Relaxed structures: InAl4P3As2

One point defect at a time was put into InAl4P3As2: Al vacancy (site 1 of 4); As-on-P antisite (next to 4 Al); Al-on-P antisite (next to 3 Al and 1 In). The perfect cell has 40 atoms. Its lattice was held, and the atoms relaxed.

InAl4P3As2 (R3m), relaxed in r2SCAN (VASP):
{"group": "R3m", "cell": {"a": 3.986, "c": 48.881}, "sites": [["Al", "3a", 0, 0, 0.2016], ["Al", "3a", 0, 0, 0.5985], ["Al", "3a", 0, 0, 0.8008], ["Al", "3a", 0, 0, 0.9991], ["As", "3a", 0, 0, 0.6487], ["As", "3a", 0, 0, 0.8511], ["In", "3a", 0, 0, 0.4003], ["P", "3a", 0, 0, 0.0472], ["P", "3a", 0, 0, 0.2501], ["P", "3a", 0, 0, 0.4526]]}

A neutral Al vacancy (site 1 of 4) in InAl4P3As2 (R3m), 40-atom cell, spin-polarized, relaxed in r2SCAN (VASP):
{"group": "R3m", "cell": {"a": 7.972, "c": 48.881}, "sites": [["Al", "3a", 0, 0, 0.2994], ["Al", "3a", 0, 0, 0.7], ["Al", "3a", 0, 0, 0.9015], ["Al", "9b", 0.0003, 0.5002, 0.6992], ["Al", "9b", 0.0007, 0.5004, 0.2984], ["Al", "9b", 0.0026, 0.5013, 0.9016], ["Al", "9b", 0.006, 0.503, 0.4988], ["As", "3a", 0, 0, 0.6493], ["As", "3a", 0, 0, 0.851], ["As", "9b", 0.0014, 0.5007, 0.6489], ["As", "9b", 0.0212, 0.5106, 0.8513], ["In", "3a", 0, 0, 0.0998], ["In", "9b", 0.0199, 0.51, 0.1001], ["P", "3a", 0, 0, 0.0474], ["P", "3a", 0, 0, 0.2512], ["P", "3a", 0, 0, 0.4597], ["P", "9b", 0.0005, 0.5003, 0.2497], ["P", "9b", 0.002, 0.501, 0.0475], ["P", "9b", 0.0045, 0.5022, 0.4513]]}

A neutral Al vacancy (site 1 of 4) in InAl4P3As2 (R3m), 40-atom cell, spin-polarized, relaxed in PBE (VASP):
{"group": "R3m", "cell": {"a": 8.037, "c": 49.273}, "sites": [["Al", "3a", 0, 0, 0.299], ["Al", "3a", 0, 0, 0.7002], ["Al", "3a", 0, 0, 0.9016], ["Al", "9b", 0.0002, 0.5001, 0.6993], ["Al", "9b", 0.0008, 0.5004, 0.2983], ["Al", "9b", 0.002, 0.501, 0.9014], ["Al", "9b", 0.0049, 0.5025, 0.499], ["As", "3a", 0, 0, 0.6494], ["As", "3a", 0, 0, 0.8511], ["As", "9b", 0.0011, 0.5006, 0.6489], ["As", "9b", 0.0144, 0.5072, 0.8509], ["In", "3a", 0, 0, 0.0998], ["In", "9b", 0.0194, 0.5097, 0.1003], ["P", "3a", 0, 0, 0.0474], ["P", "3a", 0, 0, 0.2508], ["P", "3a", 0, 0, 0.4598], ["P", "9b", 0.0007, 0.5004, 0.2496], ["P", "9b", 0.0022, 0.5011, 0.0476], ["P", "9b", 0.0042, 0.5021, 0.4514]]}

A neutral As-on-P antisite (next to 4 Al) in InAl4P3As2 (R3m), 40-atom cell, relaxed in r2SCAN (VASP):
{"group": "R3m", "cell": {"a": 7.972, "c": 48.881}, "sites": [["Al", "3a", 0, 0, 0.0003], ["Al", "3a", 0, 0, 0.1991], ["Al", "3a", 0, 0, 0.4014], ["Al", "3a", 0, 0, 0.7998], ["Al", "9b", 0.0003, 0.5001, 0.0009], ["Al", "9b", 0.0003, 0.5001, 0.7985], ["Al", "9b", 0.001, 0.5005, 0.1994], ["Al", "9b", 0.1699, 0.3398, 0.7344], ["As", "3a", 0, 0, 0.1489], ["As", "3a", 0, 0, 0.3513], ["As", "3a", 0, 0, 0.7499], ["As", "9b", 0.0017, 0.5009, 0.1492], ["As", "9b", 0.1673, 0.3347, 0.6842], ["In", "3a", 0, 0, 0.6], ["In", "9b", 0.167, 0.334, 0.9329], ["P", "3a", 0, 0, 0.5478], ["P", "3a", 0, 0, 0.9523], ["P", "9b", 0.0005, 0.5003, 0.9529], ["P", "9b", 0.1668, 0.3335, 0.0833], ["P", "9b", 0.1668, 0.3336, 0.8807]]}

A neutral As-on-P antisite (next to 4 Al) in InAl4P3As2 (R3m), 40-atom cell, relaxed in PBE (VASP):
{"group": "R3m", "cell": {"a": 8.037, "c": 49.273}, "sites": [["Al", "3a", 0, 0, 0.0001], ["Al", "3a", 0, 0, 0.1992], ["Al", "3a", 0, 0, 0.4015], ["Al", "3a", 0, 0, 0.7998], ["Al", "9b", 0.0003, 0.5001, 0.0009], ["Al", "9b", 0.0003, 0.5002, 0.7984], ["Al", "9b", 0.0011, 0.5006, 0.1995], ["Al", "9b", 0.1702, 0.3405, 0.7345], ["As", "3a", 0, 0, 0.1489], ["As", "3a", 0, 0, 0.3513], ["As", "3a", 0, 0, 0.7499], ["As", "9b", 0.0019, 0.5009, 0.1493], ["As", "9b", 0.1674, 0.3349, 0.6842], ["In", "3a", 0, 0, 0.6001], ["In", "9b", 0.167, 0.3341, 0.9329], ["P", "3a", 0, 0, 0.5478], ["P", "3a", 0, 0, 0.9522], ["P", "9b", 0.0006, 0.5003, 0.9529], ["P", "9b", 0.1668, 0.3336, 0.0833], ["P", "9b", 0.1668, 0.3336, 0.8806]]}

A neutral Al-on-P antisite (next to 3 Al and 1 In) in InAl4P3As2 (R3m), 40-atom cell, spin-polarized, relaxed in r2SCAN (VASP):
{"group": "R3m", "cell": {"a": 7.972, "c": 48.881}, "sites": [["Al", "3a", 0, 0, 0.0486], ["Al", "3a", 0, 0, 0.2958], ["Al", "3a", 0, 0, 0.5006], ["Al", "3a", 0, 0, 0.6989], ["Al", "3a", 0, 0, 0.9024], ["Al", "9b", 0.0015, 0.5007, 0.2983], ["Al", "9b", 0.0029, 0.5015, 0.5019], ["Al", "9b", 0.1677, 0.3353, 0.2344], ["Al", "9b", 0.177, 0.3541, 0.0307], ["As", "3a", 0, 0, 0.649], ["As", "3a", 0, 0, 0.8528], ["As", "9b", 0.1674, 0.3348, 0.1845], ["As", "9b", 0.169, 0.338, 0.9809], ["In", "3a", 0, 0, 0.1014], ["In", "9b", 0.1675, 0.3351, 0.4338], ["P", "3a", 0, 0, 0.248], ["P", "3a", 0, 0, 0.4526], ["P", "9b", 0.0012, 0.5006, 0.25], ["P", "9b", 0.0024, 0.5012, 0.4542], ["P", "9b", 0.1679, 0.3359, 0.3813]]}

A neutral Al-on-P antisite (next to 3 Al and 1 In) in InAl4P3As2 (R3m), 40-atom cell, spin-polarized, relaxed in PBE (VASP):
{"group": "R3m", "cell": {"a": 8.037, "c": 49.273}, "sites": [["Al", "3a", 0, 0, 0.0482], ["Al", "3a", 0, 0, 0.2957], ["Al", "3a", 0, 0, 0.5006], ["Al", "3a", 0, 0, 0.6989], ["Al", "3a", 0, 0, 0.9025], ["Al", "9b", 0.0014, 0.5007, 0.2982], ["Al", "9b", 0.0029, 0.5015, 0.5018], ["Al", "9b", 0.1677, 0.3354, 0.2345], ["Al", "9b", 0.1771, 0.3543, 0.0308], ["As", "3a", 0, 0, 0.649], ["As", "3a", 0, 0, 0.8528], ["As", "9b", 0.1674, 0.3348, 0.1845], ["As", "9b", 0.1691, 0.3382, 0.981], ["In", "3a", 0, 0, 0.1011], ["In", "9b", 0.1676, 0.3353, 0.4339], ["P", "3a", 0, 0, 0.2479], ["P", "3a", 0, 0, 0.4526], ["P", "9b", 0.0011, 0.5006, 0.25], ["P", "9b", 0.0017, 0.5009, 0.4542], ["P", "9b", 0.1679, 0.3359, 0.3813]]}
